Relaxed structures: ZrIrCoZn

Films of ZrIrCoZn with (110) faces were cut to different thicknesses. Each has the bulk's composition, and bare surfaces. The in-plane lattice was held at the bulk's, and all atoms relaxed.

The (110) surface of ZrIrCoZn (F-43m), 4.3 Å film, relaxed in r2SCAN:
8
Lattice="6.1725 0 0 0 4.3646 0 0 0 15.1697" pbc="T T F"
Zr 3.026 2.182 6.329
Zn 6.14 2.182 6.462
Ir 1.353 0 6.68
Co 4.913 0 6.792
Co 1.826 2.182 8.378
Ir 4.439 2.182 8.489
Zn 3.054 0 8.707
Zr 6.112 0 8.84

The (110) surface of ZrIrCoZn (F-43m), 4.3 Å film, relaxed in PBEsol:
8
Lattice="6.1367 0 0 0 4.3393 0 0 0 15.1697" pbc="T T F"
Zr 3.014 2.17 6.328
Zn 6.104 2.17 6.457
Ir 1.349 0 6.688
Co 4.874 0 6.807
Co 1.806 2.17 8.362
Ir 4.418 2.17 8.482
Zn 3.036 0 8.713
Zr 6.082 0 8.842

The (110) surface of ZrIrCoZn (F-43m), 6.5 Å film, relaxed in r2SCAN:
12
Lattice="6.1725 0 0 0 4.3646 0 0 0 17.3394" pbc="T T F"
Zn 6.142 2.182 6.36
Zr 3.074 2.182 6.472
Ir 1.456 0 6.583
Co 4.748 0 6.685
Zr 0.004 0 8.67
Zn 3.067 0 8.67
Co 1.638 2.182 8.67
Ir 4.572 2.182 8.67
Co 4.748 0 10.655
Ir 1.456 0 10.756
Zr 3.074 2.182 10.868
Zn 6.142 2.182 10.979

The (110) surface of ZrIrCoZn (F-43m), 6.5 Å film, relaxed in PBEsol:
12
Lattice="6.1367 0 0 0 4.3393 0 0 0 17.3394" pbc="T T F"
Zn 6.107 2.17 6.383
Zr 3.056 2.17 6.478
Ir 1.452 0 6.588
Co 4.711 0 6.702
Zr 0.008 0 8.67
Zn 3.046 0 8.67
Co 1.641 2.17 8.67
Ir 4.542 2.17 8.67
Co 4.711 0 10.637
Ir 1.452 0 10.751
Zr 3.056 2.17 10.861
Zn 6.107 2.17 10.957

The (110) surface of ZrIrCoZn (F-43m), 8.7 Å film, relaxed in r2SCAN:
16
Lattice="6.1725 0 0 0 4.3646 0 0 0 19.5091" pbc="T T F"
Zn 6.134 2.182 6.273
Zr 3.042 2.182 6.379
Ir 1.355 0 6.605
Co 4.854 0 6.687
Co 1.59 2.182 8.499
Ir 4.623 2.182 8.51
Zn 3.077 0 8.598
Zr 0.015 0 8.814
Zr 3.101 2.182 10.695
Zn 6.163 2.182 10.911
Ir 1.537 0 10.999
Co 4.677 0 11.01
Co 1.767 2.182 12.822
Ir 4.442 2.182 12.904
Zr 6.128 0 13.131
Zn 3.048 0 13.236

The (110) surface of ZrIrCoZn (F-43m), 8.7 Å film, relaxed in PBEsol:
16
Lattice="6.1367 0 0 0 4.3393 0 0 0 19.5091" pbc="T T F"
Zn 6.098 2.17 6.282
Zr 3.017 2.17 6.384
Ir 1.348 0 6.623
Co 4.823 0 6.714
Co 1.591 2.17 8.489
Ir 4.595 2.17 8.5
Zn 3.058 0 8.615
Zr 0.017 0 8.832
Zr 3.085 2.17 10.677
Zn 6.126 2.17 10.894
Ir 1.526 0 11.009
Co 4.659 0 11.02
Co 1.755 2.17 12.795
Ir 4.416 2.17 12.886
Zr 6.086 0 13.126
Zn 3.03 0 13.227

The (110) surface of ZrIrCoZn (F-43m), 10.8 Å film, relaxed in r2SCAN:
20
Lattice="6.1725 0 0 0 4.3646 0 0 0 21.6788" pbc="T T F"
Zn 6.128 2.182 6.321
Zr 3.052 2.182 6.422
Ir 1.373 0 6.576
Co 4.823 0 6.667
Zn 3.077 0 8.58
Co 1.603 2.182 8.604
Ir 4.598 2.182 8.599
Zr 0 0 8.731
Ir 1.606 0 10.839
Co 4.596 0 10.839
Zn 0.008 2.182 10.839
Zr 3.121 2.182 10.839
Zr 0 0 12.948
Zn 3.077 0 13.099
Co 1.603 2.182 13.075
Ir 4.598 2.182 13.08
Co 4.823 0 15.012
Ir 1.373 0 15.102
Zr 3.052 2.182 15.257
Zn 6.128 2.182 15.357

The (110) surface of ZrIrCoZn (F-43m), 10.8 Å film, relaxed in PBEsol:
20
Lattice="6.1367 0 0 0 4.3393 0 0 0 21.6788" pbc="T T F"
Zr 3.03 2.17 6.445
Zn 6.091 2.17 6.351
Ir 1.369 0 6.595
Co 4.785 0 6.699
Zn 3.058 0 8.6
Co 1.604 2.17 8.612
Ir 4.568 2.17 8.607
Zr 0.002 0 8.744
Ir 1.598 0 10.839
Co 4.571 0 10.839
Zn 0.008 2.17 10.839
Zr 3.105 2.17 10.839
Zr 0.002 0 12.935
Zn 3.058 0 13.079
Co 1.604 2.17 13.067
Ir 4.568 2.17 13.072
Co 4.785 0 14.98
Ir 1.369 0 15.083
Zr 3.03 2.17 15.234
Zn 6.091 2.17 15.328
